Relaxed structures: MgLi2SiS4

The Si and Li atoms of MgLi2SiS4 were arranged in different patterns on the sites that they share. All patterns used one cell of 16 atoms with 6 of these sites, and the atoms and the lattice relaxed.

MgLi2SiS4 (started in I-42m), relaxed in LDA (GPAW):
{"group": "Fmm2", "cell": {"a": 7.538, "b": 7.538, "c": 10.777}, "sites": [["Li", "8b", 0.25, 0.25, 0.25], ["Mg", "4a", 0, 0, 0], ["S", "8c", 0, 0.2245, 0.3802], ["S", "8d", 0.2245, 0, 0.6198], ["Si", "4a", 0, 0, 0.5]]}

MgLi2SiS4 (started in I-42m), relaxed in PBEsol+D3 (SIESTA):
{"group": "Fmm2", "cell": {"a": 7.607, "b": 7.608, "c": 10.664}, "sites": [["Li", "8b", 0.25, 0.25, 0.25], ["Mg", "4a", 0, 0, 0], ["S", "8c", 0, 0.2239, 0.378], ["S", "8d", 0.2239, 0, 0.622], ["Si", "4a", 0, 0, 0.5]]}

MgLi2SiS4 (C2), relaxed in PBEsol+D3 (SIESTA):
{"group": "C2", "cell": {"a": 7.829, "b": 10.218, "c": 5.538, "beta": 134.97}, "sites": [["Li", "2a", 0, 0.5002, 0], ["Li", "2b", 0, 0.7501, 0.5], ["Mg", "2a", 0, 0, 0], ["S", "4c", 0.2201, 0.367, 0.9534], ["S", "4c", 0.2333, 0.1329, 0.513], ["Si", "2b", 0, 0.25, 0.5]]}

MgLi2SiS4 (P1), relaxed in PBEsol (VASP):
16
Lattice="-2.8786 2.8057 -4.9196 2.7961 -2.7826 -4.8702 -6.0075 -5.9236 -0.0293" pbc="T T T"
Li -3.091 -2.892 -9.647
Mg -0.109 -0.098 -9.363
S -4.526 -4.487 -8.369
S -1.636 -1.523 -8.292
Si -3.306 -5.749 -7.222
Li -5.817 -2.904 -6.947
S -1.676 -4.737 -6.377
Mg -2.226 -2.372 -6.082
S -7.365 -4.526 -6.026
S -4.382 -1.476 -5.874
S -4.577 -6.885 -5.844
Si -6.172 -5.736 -4.783
S -1.217 -1.428 -3.947
Li -3.565 -0.929 -3.704
S -5.009 -4.551 -3.393
Li -0.218 -2.789 -2.292

MgLi2SiS4 (P1), relaxed in r2SCAN (VASP):
16
Lattice="-2.8862 2.8253 -4.9522 2.8116 -2.7926 -4.9018 -6.0108 -5.9336 -0.0189" pbc="T T T"
Li -3.08 -2.882 -9.728
Mg -0.104 -0.091 -9.437
S -4.518 -4.512 -8.409
S -1.614 -1.516 -8.343
Si -3.302 -5.756 -7.253
Li -5.819 -2.914 -6.99
S -1.696 -4.728 -6.399
Mg -2.228 -2.357 -6.134
S -7.362 -4.531 -6.026
S -4.559 -6.876 -5.851
S -4.382 -1.468 -5.919
Si -6.169 -5.74 -4.794
S -1.211 -1.424 -3.985
Li -3.561 -0.921 -3.728
S -5.028 -4.558 -3.385
Li -0.21 -2.8 -2.328

MgLi2SiS4 (Aem2), relaxed in LDA (GPAW):
{"group": "Aem2", "cell": {"a": 7.86, "b": 7.346, "c": 10.802}, "sites": [["Li", "4a", 0, 0, 0.0146], ["Li", "4c", 0.2579, 0.25, 0.2462], ["Mg", "4c", 0.2335, 0.25, 0.7436], ["S", "4c", 0.0173, 0.25, 0.1377], ["S", "4c", 0.4973, 0.25, 0.6056], ["S", "8d", 0.2724, 0.0047, 0.3853], ["Si", "4b", 0.5, 0, 0.4816]]}

MgLi2SiS4 (Aem2), relaxed in r2SCAN (VASP):
{"group": "Aem2", "cell": {"a": 8.029, "b": 7.439, "c": 10.923}, "sites": [["Li", "4a", 0, 0, 0.0175], ["Li", "4c", 0.2479, 0.25, 0.2444], ["Mg", "4c", 0.2392, 0.25, 0.7445], ["S", "4c", 0.007, 0.25, 0.1388], ["S", "4c", 0.4997, 0.25, 0.6036], ["S", "8d", 0.277, 0.004, 0.3856], ["Si", "4b", 0.5, 0, 0.4799]]}

MgLi2SiS4 (Aem2), relaxed in PBEsol+D3 (SIESTA):
{"group": "Aem2", "cell": {"a": 7.898, "b": 7.337, "c": 10.805}, "sites": [["Li", "4a", 0, 0, 0.0119], ["Li", "4c", 0.2646, 0.25, 0.2473], ["Mg", "4c", 0.2271, 0.25, 0.7412], ["S", "4c", 0.0269, 0.25, 0.1364], ["S", "4c", 0.4958, 0.25, 0.6079], ["S", "8d", 0.2709, 0.0051, 0.3864], ["Si", "4b", 0.5, 0, 0.4824]]}
